Relaxed structures: Cu8Sb

One point defect at a time was put into Cu8Sb: Cu vacancy (next to 11 Cu and 1 Sb); B interstitial; H interstitial. The perfect cell has 27 atoms. Its lattice was held, and the atoms relaxed.

Cu8Sb (I4/mmm), relaxed in PBEsol:
{"group": "I4/mmm", "cell": {"a": 7.789, "c": 3.713}, "sites": [["Cu", "8h", 0.1743, 0.1743, 0.5], ["Cu", "8i", 0, 0.3413, 0], ["Sb", "2a", 0, 0, 0]]}

A neutral Cu vacancy (next to 11 Cu and 1 Sb) in Cu8Sb (I4/mmm), 27-atom cell, relaxed in r2SCAN:
{"group": "Imm2", "cell": {"a": 7.802, "b": 11.262, "c": 7.802}, "sites": [["Cu", "2a", 0, 0, 0.6618], ["Cu", "4c", 0.1593, 0.5, 0.4989], ["Cu", "4c", 0.1769, 0.5, 0.1703], ["Cu", "4c", 0.1848, 0.5, 0.8215], ["Cu", "4d", 0, 0.3322, 0.656], ["Cu", "4d", 0, 0.3336, 0.34], ["Cu", "8e", 0.1564, 0.1644, 0.4987], ["Cu", "8e", 0.1714, 0.163, 0.8273], ["Cu", "8e", 0.1759, 0.172, 0.1751], ["Sb", "2a", 0, 0, 0.0297], ["Sb", "4d", 0, 0.3358, 0.9946]]}

A neutral Cu vacancy (next to 11 Cu and 1 Sb) in Cu8Sb (I4/mmm), 27-atom cell, relaxed in PBEsol:
{"group": "Imm2", "cell": {"a": 7.789, "b": 11.14, "c": 7.789}, "sites": [["Cu", "2a", 0, 0, 0.6624], ["Cu", "4c", 0.1596, 0.5, 0.4993], ["Cu", "4c", 0.1765, 0.5, 0.1711], ["Cu", "4c", 0.184, 0.5, 0.8215], ["Cu", "4d", 0, 0.3318, 0.6566], ["Cu", "4d", 0, 0.3334, 0.3399], ["Cu", "8e", 0.1566, 0.1637, 0.498], ["Cu", "8e", 0.1713, 0.1632, 0.8275], ["Cu", "8e", 0.1761, 0.1721, 0.1746], ["Sb", "2a", 0, 0, 0.0289], ["Sb", "4d", 0, 0.3359, 0.9951]]}

A neutral B interstitial in Cu8Sb (I4/mmm), 27-atom cell, relaxed in r2SCAN:
{"group": "Imm2", "cell": {"a": 7.802, "b": 11.262, "c": 7.802}, "sites": [["B", "2a", 0, 0, 0.333], ["Cu", "2b", 0, 0.5, 0.3422], ["Cu", "2b", 0, 0.5, 0.6567], ["Cu", "4c", 0.1687, 0, 0.5163], ["Cu", "4c", 0.1756, 0, 0.8318], ["Cu", "4c", 0.1857, 0, 0.1601], ["Cu", "4d", 0, 0.168, 0.6593], ["Cu", "4d", 0, 0.1765, 0.342], ["Cu", "8e", 0.1585, 0.3339, 0.5006], ["Cu", "8e", 0.1737, 0.3331, 0.1762], ["Cu", "8e", 0.1743, 0.3345, 0.8247], ["Sb", "2b", 0, 0.5, 0.9998], ["Sb", "4d", 0, 0.1699, 0.9958]]}

A neutral B interstitial in Cu8Sb (I4/mmm), 27-atom cell, relaxed in PBEsol:
{"group": "Imm2", "cell": {"a": 7.789, "b": 11.14, "c": 7.789}, "sites": [["B", "2a", 0, 0, 0.3308], ["Cu", "2b", 0, 0.5, 0.3421], ["Cu", "2b", 0, 0.5, 0.6576], ["Cu", "4c", 0.1683, 0, 0.5152], ["Cu", "4c", 0.175, 0, 0.8312], ["Cu", "4c", 0.1864, 0, 0.1596], ["Cu", "4d", 0, 0.168, 0.6601], ["Cu", "4d", 0, 0.1773, 0.342], ["Cu", "8e", 0.159, 0.3339, 0.501], ["Cu", "8e", 0.1741, 0.3333, 0.1761], ["Cu", "8e", 0.1748, 0.3346, 0.8252], ["Sb", "2b", 0, 0.5, 0], ["Sb", "4d", 0, 0.1699, 0.9965]]}

A neutral H interstitial in Cu8Sb (I4/mmm), 27-atom cell, relaxed in r2SCAN:
{"group": "Imm2", "cell": {"a": 7.802, "b": 11.262, "c": 7.802}, "sites": [["Cu", "2a", 0, 0, 0.3298], ["Cu", "2a", 0, 0, 0.6462], ["Cu", "4c", 0.1608, 0.5, 0.492], ["Cu", "4c", 0.174, 0.5, 0.8144], ["Cu", "4c", 0.1794, 0.5, 0.1571], ["Cu", "4d", 0, 0.3299, 0.3297], ["Cu", "4d", 0, 0.3326, 0.6476], ["Cu", "8e", 0.1584, 0.1666, 0.4885], ["Cu", "8e", 0.1733, 0.1668, 0.8136], ["Cu", "8e", 0.1747, 0.1667, 0.1627], ["H", "2b", 0, 0.5, 0.3214], ["Sb", "2a", 0, 0, 0.9884], ["Sb", "4d", 0, 0.332, 0.9867]]}

A neutral H interstitial in Cu8Sb (I4/mmm), 27-atom cell, relaxed in PBEsol:
{"group": "Imm2", "cell": {"a": 7.789, "b": 11.14, "c": 7.789}, "sites": [["Cu", "2a", 0, 0, 0.3294], ["Cu", "2a", 0, 0, 0.6467], ["Cu", "4c", 0.1612, 0.5, 0.4919], ["Cu", "4c", 0.174, 0.5, 0.8146], ["Cu", "4c", 0.1791, 0.5, 0.1572], ["Cu", "4d", 0, 0.33, 0.3292], ["Cu", "4d", 0, 0.3327, 0.6478], ["Cu", "8e", 0.1588, 0.1666, 0.4885], ["Cu", "8e", 0.1734, 0.1666, 0.8137], ["Cu", "8e", 0.1746, 0.1667, 0.1628], ["H", "2b", 0, 0.5, 0.3209], ["Sb", "2a", 0, 0, 0.9886], ["Sb", "4d", 0, 0.332, 0.9866]]}
